Relaxed structures: WPt3Ni

The outermost plane of Pt on both faces of a (010) film of WPt3Ni was replaced by Pd, Ir or Au. The film has 20 atoms in its cell. They relaxed, at the in-plane lattice that an earlier step gave it.

A (010) film of WPt3Ni, about 14 Å thick (on the ordered crystal's own axes), relaxed in PBEsol:
20
Lattice="4.6756 0.0016 0 -1.5628 4.4238 0 0 0 25.2511" pbc="T T F"
Pt 3.507 0.001 6.568
Pt 0.388 2.212 6.569
Ni 2.725 2.213 7.752
W 1.169 0 7.874
Pt 3.507 0.001 9.206
Pt 0.388 2.212 9.227
Ni 1.169 0 10.5
W 2.725 2.213 10.599
Pt 3.507 0.001 11.859
Pt 0.388 2.212 11.909
Pt 2.725 2.213 13.342
Pt 1.169 0 13.392
W 0.388 2.212 14.652
Ni 3.507 0.001 14.752
Pt 1.169 0 16.045
Pt 2.725 2.213 16.024
W 3.507 0.001 17.377
Ni 0.388 2.212 17.5
Pt 1.169 0 18.683
Pt 2.725 2.213 18.682

A (010) film of WPt3Ni, about 14 Å thick (on the ordered crystal's own axes), with Pd for the outermost Pt, relaxed in PBEsol:
20
Lattice="4.6756 0.0016 0 -1.5628 4.4238 0 0 0 25.1145" pbc="T T F"
Pd 3.507 0.001 6.491
Pd 0.388 2.212 6.494
Ni 2.725 2.213 7.769
W 1.169 0 7.88
Pt 3.507 0.001 9.117
Pt 0.388 2.212 9.136
Ni 1.169 0 10.449
W 2.725 2.213 10.526
Pt 3.507 0.001 11.789
Pt 0.388 2.212 11.835
Pt 1.169 0 13.325
Pt 2.725 2.213 13.28
W 0.388 2.212 14.588
Ni 3.507 0.001 14.665
Pt 1.169 0 15.998
Pt 2.725 2.213 15.978
W 3.507 0.001 17.234
Ni 0.388 2.212 17.345
Pd 1.169 0 18.624
Pd 2.725 2.213 18.62

A (010) film of WPt3Ni, about 14 Å thick (on the ordered crystal's own axes), with Ir for the outermost Pt, relaxed in PBEsol:
20
Lattice="4.6756 0.0016 0 -1.5628 4.4238 0 0 0 25.1145" pbc="T T F"
Ir 0.388 2.212 6.544
Ir 3.507 0.001 6.553
Ni 2.725 2.213 7.443
W 1.169 0 7.724
Pt 3.507 0.001 9.147
Pt 0.388 2.212 9.163
Ni 1.169 0 10.443
W 2.725 2.213 10.538
Pt 3.507 0.001 11.789
Pt 0.388 2.212 11.845
Pt 1.169 0 13.326
Pt 2.725 2.213 13.269
W 0.388 2.212 14.576
Ni 3.507 0.001 14.671
Pt 1.169 0 15.967
Pt 2.725 2.213 15.951
W 3.507 0.001 17.391
Ni 0.388 2.212 17.672
Ir 1.169 0 18.561
Ir 2.725 2.213 18.571

A (010) film of WPt3Ni, about 14 Å thick (on the ordered crystal's own axes), with Au for the outermost Pt, relaxed in PBEsol:
20
Lattice="4.6756 0.0016 0 -1.5628 4.4238 0 0 0 25.1145" pbc="T T F"
Au 3.507 0.001 6.305
Au 0.388 2.212 6.314
Ni 2.725 2.213 7.738
W 1.169 0 7.885
Pt 3.507 0.001 9.099
Pt 0.388 2.212 9.118
Ni 1.169 0 10.459
W 2.725 2.213 10.535
Pt 3.507 0.001 11.79
Pt 0.388 2.212 11.83
Pt 1.169 0 13.324
Pt 2.725 2.213 13.285
W 0.388 2.212 14.58
Ni 3.507 0.001 14.655
Pt 1.169 0 16.016
Pt 2.725 2.213 15.997
W 3.507 0.001 17.23
Ni 0.388 2.212 17.377
Au 1.169 0 18.809
Au 2.725 2.213 18.801
